Relaxed structures: PtAl2

In PtAl2, one Pt atom in 16 was replaced by Fe, Ga or Sn. All runs used one cell of 48 atoms, in which the atoms and the lattice relaxed.

PtAl2 (Fm-3m), relaxed in GAM (VASP):
{"group": "Fm-3m", "cell": {"a": 5.955}, "sites": [["Al", "8c", 0.25, 0.25, 0.25], ["Pt", "4a", 0, 0, 0]]}

PtAl2 (Fm-3m), relaxed in r2SCAN+rVV10 (our DFT code):
{"group": "Fm-3m", "cell": {"a": 5.892}, "sites": [["Al", "8c", 0.25, 0.25, 0.25], ["Pt", "4a", 0, 0, 0]]}

Fe substituting for Pt in PtAl2 (Fm-3m), 1 in 16, spin-polarized, relaxed in r2SCAN (our DFT code):
{"group": "Im-3m", "cell": {"a": 11.795}, "sites": [["Al", "16f", 0.1227, 0.1227, 0.1227], ["Al", "48k", 0.125, 0.3749, 0.3749], ["Fe", "2a", 0, 0, 0], ["Pt", "6b", 0, 0, 0.5], ["Pt", "24h", 0, 0.2498, 0.2498]]}

Fe substituting for Pt in PtAl2 (Fm-3m), 1 in 16, spin-polarized, relaxed in PBEsol (our DFT code):
{"group": "Im-3m", "cell": {"a": 11.766}, "sites": [["Al", "16f", 0.1201, 0.1201, 0.1201], ["Al", "48k", 0.1252, 0.1252, 0.3747], ["Fe", "2a", 0, 0, 0], ["Pt", "6b", 0, 0, 0.5], ["Pt", "24h", 0, 0.2496, 0.2496]]}

Fe substituting for Pt in PtAl2 (Fm-3m), 1 in 16, spin-polarized, relaxed in GAM (VASP):
{"group": "Im-3m", "cell": {"a": 11.885}, "sites": [["Al", "16f", 0.1205, 0.1205, 0.1205], ["Al", "48k", 0.1248, 0.3747, 0.3747], ["Fe", "2a", 0, 0, 0], ["Pt", "6b", 0, 0, 0.5], ["Pt", "24h", 0, 0.2493, 0.2493]]}

Fe substituting for Pt in PtAl2 (Fm-3m), 1 in 16, spin-polarized, relaxed in r2SCAN+rVV10 (our DFT code):
{"group": "Im-3m", "cell": {"a": 11.771}, "sites": [["Al", "16f", 0.1226, 0.1226, 0.1226], ["Al", "48k", 0.125, 0.3749, 0.3749], ["Fe", "2a", 0, 0, 0], ["Pt", "6b", 0, 0, 0.5], ["Pt", "24h", 0, 0.2498, 0.2498]]}

Fe substituting for Pt in PtAl2 (Fm-3m), 1 in 16, spin-polarized, relaxed in HSE06 (our DFT code):
{"group": "Im-3m", "cell": {"a": 11.803}, "sites": [["Al", "16f", 0.1241, 0.1241, 0.1241], ["Al", "48k", 0.1249, 0.375, 0.375], ["Fe", "2a", 0, 0, 0], ["Pt", "6b", 0, 0, 0.5], ["Pt", "24h", 0, 0.2499, 0.2499]]}

Ga substituting for Pt in PtAl2 (Fm-3m), 1 in 16, relaxed in r2SCAN (our DFT code):
{"group": "Im-3m", "cell": {"a": 11.822}, "sites": [["Al", "16f", 0.1285, 0.1285, 0.1285], ["Al", "48k", 0.1244, 0.3751, 0.3751], ["Ga", "2a", 0, 0, 0], ["Pt", "6b", 0, 0, 0.5], ["Pt", "24h", 0, 0.25, 0.25]]}

Ga substituting for Pt in PtAl2 (Fm-3m), 1 in 16, relaxed in PBEsol (our DFT code):
{"group": "Im-3m", "cell": {"a": 11.807}, "sites": [["Al", "16f", 0.1284, 0.1284, 0.1284], ["Al", "48k", 0.1243, 0.3751, 0.3751], ["Ga", "2a", 0, 0, 0], ["Pt", "6b", 0, 0, 0.5], ["Pt", "24h", 0, 0.25, 0.25]]}

Ga substituting for Pt in PtAl2 (Fm-3m), 1 in 16, relaxed in GAM (VASP):
{"group": "Im-3m", "cell": {"a": 11.916}, "sites": [["Al", "16f", 0.1271, 0.1271, 0.1271], ["Al", "48k", 0.1244, 0.3751, 0.3751], ["Ga", "2a", 0, 0, 0], ["Pt", "6b", 0, 0, 0.5], ["Pt", "24h", 0, 0.2499, 0.2499]]}

Ga substituting for Pt in PtAl2 (Fm-3m), 1 in 16, relaxed in r2SCAN+rVV10 (our DFT code):
{"group": "Im-3m", "cell": {"a": 11.798}, "sites": [["Al", "16f", 0.1283, 0.1283, 0.1283], ["Al", "48k", 0.1244, 0.3751, 0.3751], ["Ga", "2a", 0, 0, 0], ["Pt", "6b", 0, 0, 0.5], ["Pt", "24h", 0, 0.25, 0.25]]}

Ga substituting for Pt in PtAl2 (Fm-3m), 1 in 16, relaxed in HSE06 (our DFT code):
{"group": "Im-3m", "cell": {"a": 11.826}, "sites": [["Al", "16f", 0.1289, 0.1289, 0.1289], ["Al", "48k", 0.1243, 0.3751, 0.3751], ["Ga", "2a", 0, 0, 0], ["Pt", "6b", 0, 0, 0.5], ["Pt", "24h", 0, 0.25, 0.25]]}

Sn substituting for Pt in PtAl2 (Fm-3m), 1 in 16, relaxed in r2SCAN (our DFT code):
{"group": "Im-3m", "cell": {"a": 11.871}, "sites": [["Al", "16f", 0.135, 0.135, 0.135], ["Al", "48k", 0.1238, 0.3756, 0.3756], ["Pt", "6b", 0, 0, 0.5], ["Pt", "24h", 0, 0.251, 0.251], ["Sn", "2a", 0, 0, 0]]}

Sn substituting for Pt in PtAl2 (Fm-3m), 1 in 16, relaxed in PBEsol (our DFT code):
{"group": "Im-3m", "cell": {"a": 11.854}, "sites": [["Al", "16f", 0.1348, 0.1348, 0.1348], ["Al", "48k", 0.1238, 0.3755, 0.3755], ["Pt", "6b", 0, 0, 0.5], ["Pt", "24h", 0, 0.251, 0.251], ["Sn", "2a", 0, 0, 0]]}

Sn substituting for Pt in PtAl2 (Fm-3m), 1 in 16, relaxed in GAM (VASP):
{"group": "Im-3m", "cell": {"a": 11.967}, "sites": [["Al", "16f", 0.1345, 0.1345, 0.1345], ["Al", "48k", 0.1242, 0.3754, 0.3754], ["Pt", "6b", 0, 0, 0.5], ["Pt", "24h", 0, 0.2511, 0.2511], ["Sn", "2a", 0, 0, 0]]}

Sn substituting for Pt in PtAl2 (Fm-3m), 1 in 16, relaxed in r2SCAN+rVV10 (our DFT code):
{"group": "Im-3m", "cell": {"a": 11.846}, "sites": [["Al", "16f", 0.1348, 0.1348, 0.1348], ["Al", "48k", 0.1238, 0.3755, 0.3755], ["Pt", "6b", 0, 0, 0.5], ["Pt", "24h", 0, 0.251, 0.251], ["Sn", "2a", 0, 0, 0]]}

Sn substituting for Pt in PtAl2 (Fm-3m), 1 in 16, relaxed in HSE06 (our DFT code):
{"group": "Im-3m", "cell": {"a": 11.871}, "sites": [["Al", "16f", 0.135, 0.135, 0.135], ["Al", "48k", 0.1237, 0.3756, 0.3756], ["Pt", "6b", 0, 0, 0.5], ["Pt", "24h", 0, 0.251, 0.251], ["Sn", "2a", 0, 0, 0]]}
